Relaxed structures: Fe10CoPd

A uniaxial stress strained Fe10CoPd along [010]. Positive strain is tensile. Indices refer to the conventional cell of the ordered crystal (C2/m). The atoms and the rest of the lattice relaxed, so that the only stress is the imposed one.

Fe10CoPd (C2/m), -2% uniaxial strain along [010], spin-polarized, relaxed in r2SCAN:
{"group": "C2/m", "cell": {"a": 8.309, "b": 5.635, "c": 6.498, "beta": 108.7}, "sites": [["Co", "2b", 0, 0.5, 0], ["Fe", "4e", 0.25, 0.25, 0], ["Fe", "4i", 0.1648, 0, 0.6651], ["Fe", "4i", 0.1682, 0.5, 0.6682], ["Fe", "8j", 0.085, 0.2586, 0.3394], ["Pd", "2a", 0, 0, 0]]}

Fe10CoPd (C2/m), -2% uniaxial strain along [010], spin-polarized, relaxed in PBEsol:
{"group": "C2/m", "cell": {"a": 8.132, "b": 5.557, "c": 6.399, "beta": 108.51}, "sites": [["Co", "2b", 0, 0.5, 0], ["Fe", "4e", 0.25, 0.25, 0], ["Fe", "4i", 0.1655, 0, 0.6668], ["Fe", "4i", 0.1685, 0.5, 0.6696], ["Fe", "8j", 0.0857, 0.2574, 0.3423], ["Pd", "2a", 0, 0, 0]]}

Fe10CoPd (C2/m), -1% uniaxial strain along [010], spin-polarized, relaxed in r2SCAN:
{"group": "C2/m", "cell": {"a": 8.277, "b": 5.692, "c": 6.473, "beta": 108.71}, "sites": [["Co", "2b", 0, 0.5, 0], ["Fe", "4e", 0.25, 0.25, 0], ["Fe", "4i", 0.1648, 0, 0.665], ["Fe", "4i", 0.1682, 0.5, 0.6681], ["Fe", "8j", 0.085, 0.2587, 0.3394], ["Pd", "2a", 0, 0, 0]]}

Fe10CoPd (C2/m), -1% uniaxial strain along [010], spin-polarized, relaxed in PBEsol:
{"group": "C2/m", "cell": {"a": 8.101, "b": 5.614, "c": 6.377, "beta": 108.52}, "sites": [["Co", "2b", 0, 0.5, 0], ["Fe", "4e", 0.25, 0.25, 0], ["Fe", "4i", 0.1654, 0, 0.6666], ["Fe", "4i", 0.1684, 0.5, 0.6695], ["Fe", "8j", 0.0857, 0.2577, 0.3422], ["Pd", "2a", 0, 0, 0]]}

Fe10CoPd (C2/m), +1% uniaxial strain along [010], spin-polarized, relaxed in r2SCAN:
{"group": "C2/m", "cell": {"a": 8.207, "b": 5.807, "c": 6.427, "beta": 108.66}, "sites": [["Co", "2b", 0, 0.5, 0], ["Fe", "4e", 0.25, 0.25, 0], ["Fe", "4i", 0.1646, 0, 0.6645], ["Fe", "4i", 0.1681, 0.5, 0.6678], ["Fe", "8j", 0.085, 0.2589, 0.3395], ["Pd", "2a", 0, 0, 0]]}

Fe10CoPd (C2/m), +1% uniaxial strain along [010], spin-polarized, relaxed in PBEsol:
{"group": "C2/m", "cell": {"a": 8.041, "b": 5.727, "c": 6.33, "beta": 108.51}, "sites": [["Co", "2b", 0, 0.5, 0], ["Fe", "4e", 0.25, 0.25, 0], ["Fe", "4i", 0.1654, 0, 0.6662], ["Fe", "4i", 0.1683, 0.5, 0.6694], ["Fe", "8j", 0.0856, 0.2582, 0.3419], ["Pd", "2a", 0, 0, 0]]}

Fe10CoPd (C2/m), +2% uniaxial strain along [010], spin-polarized, relaxed in r2SCAN:
{"group": "C2/m", "cell": {"a": 8.17, "b": 5.865, "c": 6.405, "beta": 108.61}, "sites": [["Co", "2b", 0, 0.5, 0], ["Fe", "4e", 0.25, 0.25, 0], ["Fe", "4i", 0.1646, 0, 0.6642], ["Fe", "4i", 0.1681, 0.5, 0.6676], ["Fe", "8j", 0.085, 0.2589, 0.3395], ["Pd", "2a", 0, 0, 0]]}

Fe10CoPd (C2/m), +2% uniaxial strain along [010], spin-polarized, relaxed in PBEsol:
{"group": "C2/m", "cell": {"a": 8.011, "b": 5.784, "c": 6.307, "beta": 108.5}, "sites": [["Co", "2b", 0, 0.5, 0], ["Fe", "4e", 0.25, 0.25, 0], ["Fe", "4i", 0.1654, 0, 0.666], ["Fe", "4i", 0.1683, 0.5, 0.6693], ["Fe", "8j", 0.0856, 0.2585, 0.3418], ["Pd", "2a", 0, 0, 0]]}

Fe10CoPd (C2/m), +2% uniaxial strain along [010], other dimensions held, spin-polarized, relaxed in r2SCAN:
{"group": "C2/m", "cell": {"a": 8.243, "b": 5.865, "c": 6.45, "beta": 108.69}, "sites": [["Co", "2b", 0, 0.5, 0], ["Fe", "4e", 0.25, 0.25, 0], ["Fe", "4i", 0.1645, 0, 0.6642], ["Fe", "4i", 0.168, 0.5, 0.6675], ["Fe", "8j", 0.085, 0.2591, 0.3395], ["Pd", "2a", 0, 0, 0]]}

Fe10CoPd (C2/m), +2% uniaxial strain along [010], other dimensions held, spin-polarized, relaxed in PBEsol:
{"group": "C2/m", "cell": {"a": 8.071, "b": 5.784, "c": 6.353, "beta": 108.51}, "sites": [["Co", "2b", 0, 0.5, 0], ["Fe", "4e", 0.25, 0.25, 0], ["Fe", "4i", 0.1654, 0, 0.6659], ["Fe", "4i", 0.1682, 0.5, 0.6691], ["Fe", "8j", 0.0856, 0.2584, 0.3417], ["Pd", "2a", 0, 0, 0]]}
